Computed properties of CsLaCdN2 (Cmc21)

The starting structure is that of Ba2CdAs2 (Cmc2_1), with Ba replaced by equal parts of Cs and La and As replaced by N in one ordered arrangement.

GPAW relaxed the cell in PBEsol, with GPAW's PBE PAW data sets, plane waves to 850 eV, Gaussian smearing of 0.02 eV. A copy was also relaxed with the machine-learned potential PET-MAD-S 1.6.

Computing times, on virtual CPUs of a shared server
Method | k-points | One run
PBEsol (GPAW) | 6×4×6 | 8.5 min on 8 CPUs
PET-MAD-S 1.6 | n/a | under 1 s on 1 CPU
One run is the wall time to compute the 10-atom cell from scratch, at fixed geometry with those k-points, plus any analysis of its bands, orbitals and charges, which differs between methods.

The crystal is orthorhombic (Cmc21). Its primitive cell in POSCAR format:
CsLaCdN2
1.0
3.7024 0 0
0 0 6.1729
1.8512 -9.0977 0
N Cd Cs La
4 2 2 2
Direct
0.9718 0.42 0.0563
0.0282 0.92 0.9437
0.6434 0.4594 0.7132
0.3566 0.9594 0.2868
0.9033 0.1136 0.1935
0.0967 0.6136 0.8065
0.7252 0.9349 0.5496
0.2748 0.4349 0.4504
0.5446 0.2061 0.9107
0.4554 0.7061 0.0893

Property | Method and value
Band gap (eV) | PBEsol gives 0.73
Formation energy (eV/atom) | PBEsol gives −0.320, PET-MAD-S 1.6 gives −0.428
Volume per atom (Å³) | PBEsol gives 20.79, PET-MAD-S 1.6 gives 21.28
Bulk modulus (GPa) | PET-MAD-S 1.6 gives 58
Shear modulus (GPa) | PET-MAD-S 1.6 gives 26
Highest TO phonon at Γ (cm⁻¹) | PET-MAD-S 1.6 gives 498

In PBEsol the gap is indirect; the valence edge is mainly N p.

At 0 K, PBEsol in the program Quantum ESPRESSO finds no imaginary vibration at the zone centre.